Relaxed structures: Fe2Co3Cu3

A uniaxial stress strained Fe2Co3Cu3 along [110]. Positive strain is tensile. The atoms and the rest of the lattice relaxed, so that the only stress is the imposed one.

Fe2Co3Cu3 (P-4m2), spin-polarized, relaxed in PBEsol (VASP):
{"group": "P-4m2", "cell": {"a": 3.556, "c": 6.93}, "sites": [["Co", "1b", 0.5, 0.5, 0], ["Co", "2g", 0, 0.5, 0.7563], ["Cu", "1c", 0.5, 0.5, 0.5], ["Cu", "2g", 0, 0.5, 0.25], ["Fe", "1a", 0, 0, 0], ["Fe", "1d", 0, 0, 0.5]]}

Fe2Co3Cu3 (P-4m2), -2% uniaxial strain along [110], spin-polarized, relaxed in PBEsol (VASP):
{"group": "C222", "cell": {"a": 4.929, "b": 5.016, "c": 7.03}, "sites": [["Co", "2b", 0, 0.5, 0], ["Co", "4k", 0.25, 0.25, 0.7556], ["Cu", "2c", 0, 0.5, 0.5], ["Cu", "4k", 0.25, 0.25, 0.2496], ["Fe", "2a", 0, 0, 0], ["Fe", "2d", 0, 0, 0.5]]}

Fe2Co3Cu3 (P-4m2), -1% uniaxial strain along [110], spin-polarized, relaxed in PBEsol (VASP):
{"group": "C222", "cell": {"a": 4.979, "b": 5.022, "c": 6.981}, "sites": [["Co", "2b", 0, 0.5, 0], ["Co", "4k", 0.25, 0.25, 0.7559], ["Cu", "2c", 0, 0.5, 0.5], ["Cu", "4k", 0.25, 0.25, 0.2498], ["Fe", "2a", 0, 0, 0], ["Fe", "2d", 0, 0, 0.5]]}

Fe2Co3Cu3 (P-4m2), +1% uniaxial strain along [110], spin-polarized, relaxed in PBEsol (VASP):
{"group": "C222", "cell": {"a": 5.036, "b": 5.08, "c": 6.878}, "sites": [["Co", "2b", 0, 0.5, 0], ["Co", "4k", 0.25, 0.25, 0.2434], ["Cu", "2c", 0, 0.5, 0.5], ["Cu", "4k", 0.25, 0.25, 0.7499], ["Fe", "2a", 0, 0, 0], ["Fe", "2d", 0, 0, 0.5]]}

Fe2Co3Cu3 (P-4m2), +2% uniaxial strain along [110], spin-polarized, relaxed in PBEsol (VASP):
{"group": "C222", "cell": {"a": 5.044, "b": 5.13, "c": 6.825}, "sites": [["Co", "2b", 0, 0.5, 0], ["Co", "4k", 0.25, 0.25, 0.243], ["Cu", "2c", 0, 0.5, 0.5], ["Cu", "4k", 0.25, 0.25, 0.7497], ["Fe", "2a", 0, 0, 0], ["Fe", "2d", 0, 0, 0.5]]}

Fe2Co3Cu3 (P-4m2), +2% uniaxial strain along [110], other dimensions held, spin-polarized, relaxed in PBEsol (VASP):
{"group": "C222", "cell": {"a": 5.029, "b": 5.13, "c": 6.929}, "sites": [["Co", "2b", 0, 0.5, 0], ["Co", "4k", 0.25, 0.25, 0.243], ["Cu", "2c", 0, 0.5, 0.5], ["Cu", "4k", 0.25, 0.25, 0.7499], ["Fe", "2a", 0, 0, 0], ["Fe", "2d", 0, 0, 0.5]]}
